Cs2MgMnF6 (R3m)

The starting structure is that of Cs2MnNiF6 (R3m), with Ni replaced by Mg.

Method
VASP relaxed the atoms and the lattice in PBE+U, with PBE PAW potentials (F, Mg, Mn_pv, Cs_sv), a 520 eV cutoff, Gaussian smearing of 0.05 eV, U = 3.9 eV on Mn d and 4×4×4 k-points along the computed cell's own vectors. r2SCAN was run once at that geometry, with no U, from the same starting spins. The spins are collinear and spin–orbit coupling is left out, so no moment has an orbital part. An atom's moment is the part within a sphere round it, so the atoms' moments needn't add up to the cell's. In a test, such moments on V to Ni lay typically 0.2 to 0.4 μB from measured ordered moments. In a test, a search of spin orders like the one below ended with antiparallel spins for three in four known antiferromagnets, and with parallel ones for seven in eight ferromagnets.

Computing times, on virtual CPUs of a shared server
Method | k-points | Work | Runs | Total CPU time
PBE+U (VASP) | 4×4×4 | 1 cell of 20 atoms, relaxed | 5 | 2 h
r2SCAN (VASP) | 4×4×4 | 1 cell of 20 atoms, fixed geometry | 1 | 84 min
A total includes any relaxation, mostly from another method's geometry, and further runs for band edges, spin states, other properties or references, whose cells and meshes can differ.

The PBE+U formation energy is against the pure elements, each relaxed by the same method but with no U on Mn. It includes the fitted corrections of Wang et al. (2021) that the Materials Project uses: −0.462 eV for each F and −1.668 eV for each Mn. In a test on known compounds, such values lay typically 0.05 eV per atom from measured enthalpies, and over 0.18 in one case of ten. It doesn't show whether the crystal is stable against other compounds.

Structure
The crystal is trigonal (R3m). Its 20-atom cell in JSON:
{"lattice_angstrom": [[3.1511, 5.4579, 0.0], [-3.1511, 5.4579, 0.0], [0.0, -3.6386, 10.1166]], "species": ["F", "F", "F", "F", "F", "F", "F", "F", "F", "F", "F", "F", "Mg", "Mg", "Mn", "Mn", "Cs", "Cs", "Cs", "Cs"], "fractional": [[0.8244, 0.4, 0.6245], [0.4, 0.8244, 0.6245], [0.4, 0.4, 0.6245], [0.1794, 0.5931, 0.3656], [0.5931, 0.1794, 0.3656], [0.5931, 0.5931, 0.3656], [0.6961, 0.2133, 0.1228], [0.2133, 0.6961, 0.1228], [0.2133, 0.2133, 0.1228], [0.2895, 0.7974, 0.8844], [0.7974, 0.2895, 0.8844], [0.7974, 0.7974, 0.8844], [0.499, 0.499, 0.4971], [0.4078, 0.4078, 0.2234], [0.0024, 0.0024, 0.0073], [0.5934, 0.5934, 0.7801], [0.8692, 0.8692, 0.6075], [0.1298, 0.1298, 0.3895], [0.7169, 0.7169, 0.1508], [0.2842, 0.2842, 0.8527]]}

Spin moments in μB, in the same order of atoms:
PBE+U: −0.02 −0.02 −0.02 0.00 0.00 0.00 0.02 0.02 0.02 0.00 0.00 0.00 0.00 0.00 4.68 −4.66 0.00 0.00 0.00 0.00
r2SCAN: −0.03 −0.03 −0.03 0.00 0.00 0.00 0.02 0.02 0.02 −0.01 −0.01 −0.01 0.00 0.00 4.62 −4.60 0.00 0.00 0.00 0.00

Results
Net spin moment of the 20-atom cell: PBE+U gives 0.00 μB, r2SCAN gives 0.00 μB
Formation energy: PBE+U gives −3.262 eV/atom
Volume: PBE+U gives 17.40 Å³ per atom

In PBE+U the state given has antiparallel spins that cancel, and a gap at the computed k-points. Its spins started with sizes of 5 μB on Mn. The crystal was first relaxed from a start with parallel spins, and one other pattern of signs was then tried at that geometry. That lay 8 meV per atom of Mn below the first state, so it was relaxed in its turn and is the one given. The first had parallel spins, with a net moment of 10.00 μB for this cell. So small a difference leaves the true order open. The relaxation kept the symmetry of the atoms and their starting spins. Any distortions of under 0.02 Å were then averaged out.